Relaxed structures: Mg2Pt2ZnIn

Hydrostatic pressure was applied to Mg2Pt2ZnIn. The atoms and the lattice relaxed at each pressure.

Mg2Pt2ZnIn (P-4m2), relaxed in LDA (VASP):
{"group": "P-4m2", "cell": {"a": 4.316, "c": 6.141}, "sites": [["In", "1b", 0.5, 0.5, 0], ["Mg", "1a", 0, 0, 0], ["Mg", "1c", 0.5, 0.5, 0.5], ["Pt", "2g", 0, 0.5, 0.7389], ["Zn", "1d", 0, 0, 0.5]]}

Mg2Pt2ZnIn (P-4m2), at 2 GPa, relaxed in r2SCAN (our DFT code):
{"group": "P-4m2", "cell": {"a": 4.339, "c": 6.174}, "sites": [["In", "1b", 0.5, 0.5, 0], ["Mg", "1a", 0, 0, 0], ["Mg", "1c", 0.5, 0.5, 0.5], ["Pt", "2g", 0, 0.5, 0.739], ["Zn", "1d", 0, 0, 0.5]]}

Mg2Pt2ZnIn (P-4m2), at 2 GPa, relaxed in PBEsol (our DFT code):
{"group": "P-4m2", "cell": {"a": 4.325, "c": 6.154}, "sites": [["In", "1b", 0.5, 0.5, 0], ["Mg", "1a", 0, 0, 0], ["Mg", "1c", 0.5, 0.5, 0.5], ["Pt", "2g", 0, 0.5, 0.7389], ["Zn", "1d", 0, 0, 0.5]]}

Mg2Pt2ZnIn (P-4m2), at 2 GPa, relaxed in LDA (VASP):
{"group": "P-4m2", "cell": {"a": 4.289, "c": 6.101}, "sites": [["In", "1b", 0.5, 0.5, 0], ["Mg", "1a", 0, 0, 0], ["Mg", "1c", 0.5, 0.5, 0.5], ["Pt", "2g", 0, 0.5, 0.7384], ["Zn", "1d", 0, 0, 0.5]]}

Mg2Pt2ZnIn (P-4m2), at 2 GPa, relaxed in r2SCAN+D3(BJ)-ATM (our DFT code):
{"group": "P-4m2", "cell": {"a": 4.323, "c": 6.158}, "sites": [["In", "1b", 0.5, 0.5, 0], ["Mg", "1a", 0, 0, 0], ["Mg", "1c", 0.5, 0.5, 0.5], ["Pt", "2g", 0, 0.5, 0.7387], ["Zn", "1d", 0, 0, 0.5]]}

Mg2Pt2ZnIn (P-4m2), at 2 GPa, relaxed in HSE06 (our DFT code):
{"group": "P-4m2", "cell": {"a": 4.388, "c": 6.105}, "sites": [["In", "1b", 0.5, 0.5, 0], ["Mg", "1a", 0, 0, 0], ["Mg", "1c", 0.5, 0.5, 0.5], ["Pt", "2g", 0, 0.5, 0.7405], ["Zn", "1d", 0, 0, 0.5]]}

Mg2Pt2ZnIn (P-4m2), at 4 GPa, relaxed in r2SCAN (our DFT code):
{"group": "P-4m2", "cell": {"a": 4.312, "c": 6.134}, "sites": [["In", "1b", 0.5, 0.5, 0], ["Mg", "1a", 0, 0, 0], ["Mg", "1c", 0.5, 0.5, 0.5], ["Pt", "2g", 0, 0.5, 0.7384], ["Zn", "1d", 0, 0, 0.5]]}

Mg2Pt2ZnIn (P-4m2), at 4 GPa, relaxed in PBEsol (our DFT code):
{"group": "P-4m2", "cell": {"a": 4.298, "c": 6.114}, "sites": [["In", "1b", 0.5, 0.5, 0], ["Mg", "1a", 0, 0, 0], ["Mg", "1c", 0.5, 0.5, 0.5], ["Pt", "2g", 0, 0.5, 0.7383], ["Zn", "1d", 0, 0, 0.5]]}

Mg2Pt2ZnIn (P-4m2), at 4 GPa, relaxed in LDA (VASP):
{"group": "P-4m2", "cell": {"a": 4.264, "c": 6.064}, "sites": [["In", "1b", 0.5, 0.5, 0], ["Mg", "1a", 0, 0, 0], ["Mg", "1c", 0.5, 0.5, 0.5], ["Pt", "2g", 0, 0.5, 0.7379], ["Zn", "1d", 0, 0, 0.5]]}

Mg2Pt2ZnIn (P-4m2), at 4 GPa, relaxed in r2SCAN+D3(BJ)-ATM (our DFT code):
{"group": "P-4m2", "cell": {"a": 4.297, "c": 6.118}, "sites": [["In", "1b", 0.5, 0.5, 0], ["Mg", "1a", 0, 0, 0], ["Mg", "1c", 0.5, 0.5, 0.5], ["Pt", "2g", 0, 0.5, 0.7382], ["Zn", "1d", 0, 0, 0.5]]}

Mg2Pt2ZnIn (P-4m2), at 4 GPa, relaxed in HSE06 (our DFT code):
{"group": "P-4m2", "cell": {"a": 4.359, "c": 6.063}, "sites": [["In", "1b", 0.5, 0.5, 0], ["Mg", "1a", 0, 0, 0], ["Mg", "1c", 0.5, 0.5, 0.5], ["Pt", "2g", 0, 0.5, 0.7398], ["Zn", "1d", 0, 0, 0.5]]}

Mg2Pt2ZnIn (P-4m2), at 8 GPa, relaxed in r2SCAN (our DFT code):
{"group": "P-4m2", "cell": {"a": 4.264, "c": 6.062}, "sites": [["In", "1b", 0.5, 0.5, 0], ["Mg", "1a", 0, 0, 0], ["Mg", "1c", 0.5, 0.5, 0.5], ["Pt", "2g", 0, 0.5, 0.7375], ["Zn", "1d", 0, 0, 0.5]]}

Mg2Pt2ZnIn (P-4m2), at 8 GPa, relaxed in PBEsol (our DFT code):
{"group": "P-4m2", "cell": {"a": 4.251, "c": 6.042}, "sites": [["In", "1b", 0.5, 0.5, 0], ["Mg", "1a", 0, 0, 0], ["Mg", "1c", 0.5, 0.5, 0.5], ["Pt", "2g", 0, 0.5, 0.7374], ["Zn", "1d", 0, 0, 0.5]]}

Mg2Pt2ZnIn (P-4m2), at 8 GPa, relaxed in LDA (VASP):
{"group": "P-4m2", "cell": {"a": 4.222, "c": 5.995}, "sites": [["In", "1b", 0.5, 0.5, 0], ["Mg", "1a", 0, 0, 0], ["Mg", "1c", 0.5, 0.5, 0.5], ["Pt", "2g", 0, 0.5, 0.737], ["Zn", "1d", 0, 0, 0.5]]}

Mg2Pt2ZnIn (P-4m2), at 8 GPa, relaxed in r2SCAN+D3(BJ)-ATM (our DFT code):
{"group": "P-4m2", "cell": {"a": 4.252, "c": 6.047}, "sites": [["In", "1b", 0.5, 0.5, 0], ["Mg", "1a", 0, 0, 0], ["Mg", "1c", 0.5, 0.5, 0.5], ["Pt", "2g", 0, 0.5, 0.7372], ["Zn", "1d", 0, 0, 0.5]]}

Mg2Pt2ZnIn (P-4m2), at 8 GPa, relaxed in HSE06 (our DFT code):
{"group": "P-4m2", "cell": {"a": 4.309, "c": 5.99}, "sites": [["In", "1b", 0.5, 0.5, 0], ["Mg", "1a", 0, 0, 0], ["Mg", "1c", 0.5, 0.5, 0.5], ["Pt", "2g", 0, 0.5, 0.7385], ["Zn", "1d", 0, 0, 0.5]]}
